Magnetic moments of Na2NiVO4 (Imma)

The starting structure is that of Li2CrFeO4 (Imma), with Fe replaced by Ni, Li replaced by Na, and Cr replaced by V.

VASP relaxed the atoms and the lattice in PBE+U, with PBE PAW potentials (O, Na_pv, V_pv, Ni_pv), a 520 eV cutoff, Gaussian smearing of 0.05 eV, U = 3.25 eV on V d, U = 6.2 eV on Ni d and 5×5×5 k-points along the computed cell's own vectors. r2SCAN was run once at that geometry, with no U, from the same starting spins. The spins are collinear and spin–orbit coupling is left out, so no moment has an orbital part. An atom's moment is the part within a sphere round it, so the atoms' moments needn't add up to the cell's. In a test, such moments on V to Ni lay typically 0.2 to 0.4 μB from measured ordered moments. In a test, a search of spin orders like the one below ended with antiparallel spins for three in four known antiferromagnets, and with parallel ones for seven in eight ferromagnets.

Computing times, on virtual CPUs of a shared Intel Xeon server
Method | k-points | Work | Runs | Total CPU time
PBE+U (VASP) | 5×5×5 | 1 cell of 16 atoms, relaxed | 8 | 3.9 h
r2SCAN (VASP) | 5×5×5 | 1 cell of 16 atoms, fixed geometry | 1 | 30 min
A total includes any relaxation, mostly from another method's geometry, and further runs for band edges, spin states, other properties or references, whose cells and meshes can differ.

The PBE+U formation energy is against the pure elements, each relaxed by the same method but with no U on V or Ni. It includes the fitted corrections of Wang et al. (2021) that the Materials Project uses: −0.687 eV for each O, −1.700 eV for each V and −2.541 eV for each Ni. In a test on known compounds, such values lay typically 0.05 eV per atom from measured enthalpies, and over 0.18 in one case of ten. It doesn't show whether the crystal is stable against other compounds.

Net spin moment of the 16-atom cell: PBE+U gives 6.00 μB, r2SCAN gives 6.00 μB
Formation energy: PBE+U gives −1.982 eV/atom
Volume: PBE+U gives 10.61 Å³ per atom

In PBE+U the state given has parallel spins, and a gap at the computed k-points. Its spins started with sizes of 3 μB on V and 3 μB on Ni. The crystal was first relaxed from a start with parallel spins, and two other patterns of signs were then tried at that geometry. The first state is the one given. The nearest other had antiparallel spins that don't cancel, with a net moment of 2.00 μB for this cell, and lay 6 meV per atom of Ni or V above it. So small a difference leaves the true order open. The relaxation kept the symmetry of the atoms and their starting spins. Any distortions of under 0.02 Å were then averaged out.

The crystal is orthorhombic (Imma). Its 16-atom cell in POSCAR format:
Na2NiVO4
1.0
-3.1572 3.0859 4.3551
3.1572 -3.0859 4.3551
3.1572 3.0859 -4.3551
O Na V Ni
8 4 2 2
Direct
0.7566 0.2201 0.9635
0.7566 0.7931 0.5365
0.2591 0.7804 0.4787
0.8017 0.7804 0.0213
0.1983 0.2196 0.9787
0.7409 0.2196 0.5213
0.2434 0.2069 0.4635
0.2434 0.7799 0.0365
0.5 0 0
0.5 0.5 0.5
0.5 0.5 0
0 0.5 0.5
0 0 0
0.5 0 0.5
0 0 0.5
0 0.5 0

Spin moments in μB, in the same order of atoms:
PBE+U: 0.04 0.04 0.01 0.01 0.01 0.01 0.04 0.04 0.00 0.00 0.00 0.00 1.07 1.07 1.76 1.76
r2SCAN: 0.07 0.07 0.04 0.04 0.04 0.04 0.07 0.07 0.00 0.00 0.00 0.00 1.06 1.06 1.63 1.63